Relaxed structures: Cr2Co5Ni

In Cr2Co5Ni, every Co atom was replaced by Fe, Cu, Ir or Pt. Each began in the structure of Cr2Co5Ni, and the atoms and the lattice relaxed within its symmetry.

Cr2Co5Ni (I4/mmm), spin-polarized, relaxed in r2SCAN:
{"group": "I4/mmm", "cell": {"a": 4.936, "c": 7.475}, "sites": [["Co", "2a", 0, 0, 0], ["Co", "8f", 0.25, 0.25, 0.25], ["Cr", "4c", 0, 0.5, 0], ["Ni", "2b", 0, 0, 0.5]]}

Cr2Co5Ni (I4/mmm), spin-polarized, relaxed in r2SCAN+rVV10:
{"group": "I4/mmm", "cell": {"a": 4.941, "c": 7.152}, "sites": [["Co", "2a", 0, 0, 0], ["Co", "8f", 0.25, 0.25, 0.25], ["Cr", "4c", 0, 0.5, 0], ["Ni", "2b", 0, 0, 0.5]]}

Cr2Fe5Ni (I4/mmm), spin-polarized, relaxed in PBEsol (doubtful):
{"group": "I4/mmm", "cell": {"a": 4.932, "c": 6.967}, "sites": [["Cr", "4c", 0, 0.5, 0], ["Fe", "2a", 0, 0, 0], ["Fe", "8f", 0.25, 0.25, 0.25], ["Ni", "2b", 0, 0, 0.5]]}

Cr2Fe5Ni (I4/mmm), spin-polarized, relaxed in r2SCAN+rVV10 (doubtful):
{"group": "I4/mmm", "cell": {"a": 5.042, "c": 7.322}, "sites": [["Cr", "4c", 0, 0.5, 0], ["Fe", "2a", 0, 0, 0], ["Fe", "8f", 0.25, 0.25, 0.25], ["Ni", "2b", 0, 0, 0.5]]}

Cr2Cu5Ni (I4/mmm), spin-polarized, relaxed in PBEsol:
{"group": "I4/mmm", "cell": {"a": 5.117, "c": 7.288}, "sites": [["Cr", "4c", 0, 0.5, 0], ["Cu", "2a", 0, 0, 0], ["Cu", "8f", 0.25, 0.25, 0.25], ["Ni", "2b", 0, 0, 0.5]]}

Cr2Cu5Ni (I4/mmm), spin-polarized, relaxed in r2SCAN+rVV10:
{"group": "I4/mmm", "cell": {"a": 5.12, "c": 7.369}, "sites": [["Cr", "4c", 0, 0.5, 0], ["Cu", "2a", 0, 0, 0], ["Cu", "8f", 0.25, 0.25, 0.25], ["Ni", "2b", 0, 0, 0.5]]}

Cr2NiIr5 (I4/mmm), spin-polarized, relaxed in PBEsol:
{"group": "I4/mmm", "cell": {"a": 5.322, "c": 7.398}, "sites": [["Cr", "4c", 0, 0.5, 0], ["Ir", "2a", 0, 0, 0], ["Ir", "8f", 0.25, 0.25, 0.25], ["Ni", "2b", 0, 0, 0.5]]}

Cr2NiIr5 (I4/mmm), spin-polarized, relaxed in r2SCAN+rVV10:
{"group": "I4/mmm", "cell": {"a": 5.348, "c": 7.446}, "sites": [["Cr", "4c", 0, 0.5, 0], ["Ir", "2a", 0, 0, 0], ["Ir", "8f", 0.25, 0.25, 0.25], ["Ni", "2b", 0, 0, 0.5]]}

Cr2NiPt5 (I4/mmm), spin-polarized, relaxed in PBEsol:
{"group": "I4/mmm", "cell": {"a": 5.416, "c": 7.565}, "sites": [["Cr", "4c", 0, 0.5, 0], ["Ni", "2b", 0, 0, 0.5], ["Pt", "2a", 0, 0, 0], ["Pt", "8f", 0.25, 0.25, 0.25]]}

Cr2NiPt5 (I4/mmm), spin-polarized, relaxed in r2SCAN+rVV10:
{"group": "I4/mmm", "cell": {"a": 5.453, "c": 7.596}, "sites": [["Cr", "4c", 0, 0.5, 0], ["Ni", "2b", 0, 0, 0.5], ["Pt", "2a", 0, 0, 0], ["Pt", "8f", 0.25, 0.25, 0.25]]}

Cr2Cu5Ni (I4/mmm), held on the lattice of Cr2Co5Ni, spin-polarized, relaxed in r2SCAN:
{"group": "I4/mmm", "cell": {"a": 4.936, "c": 7.475}, "sites": [["Cr", "4c", 0, 0.5, 0], ["Cu", "2a", 0, 0, 0], ["Cu", "8f", 0.25, 0.25, 0.25], ["Ni", "2b", 0, 0, 0.5]]}

Cr2Cu5Ni (I4/mmm), held on the lattice of Cr2Co5Ni, spin-polarized, relaxed in PBEsol:
{"group": "I4/mmm", "cell": {"a": 4.908, "c": 6.886}, "sites": [["Cr", "4c", 0, 0.5, 0], ["Cu", "2a", 0, 0, 0], ["Cu", "8f", 0.25, 0.25, 0.25], ["Ni", "2b", 0, 0, 0.5]]}

Cr2Cu5Ni (I4/mmm), held on the lattice of Cr2Co5Ni, spin-polarized, relaxed in r2SCAN+rVV10:
{"group": "I4/mmm", "cell": {"a": 4.941, "c": 7.153}, "sites": [["Cr", "4c", 0, 0.5, 0], ["Cu", "2a", 0, 0, 0], ["Cu", "8f", 0.25, 0.25, 0.25], ["Ni", "2b", 0, 0, 0.5]]}
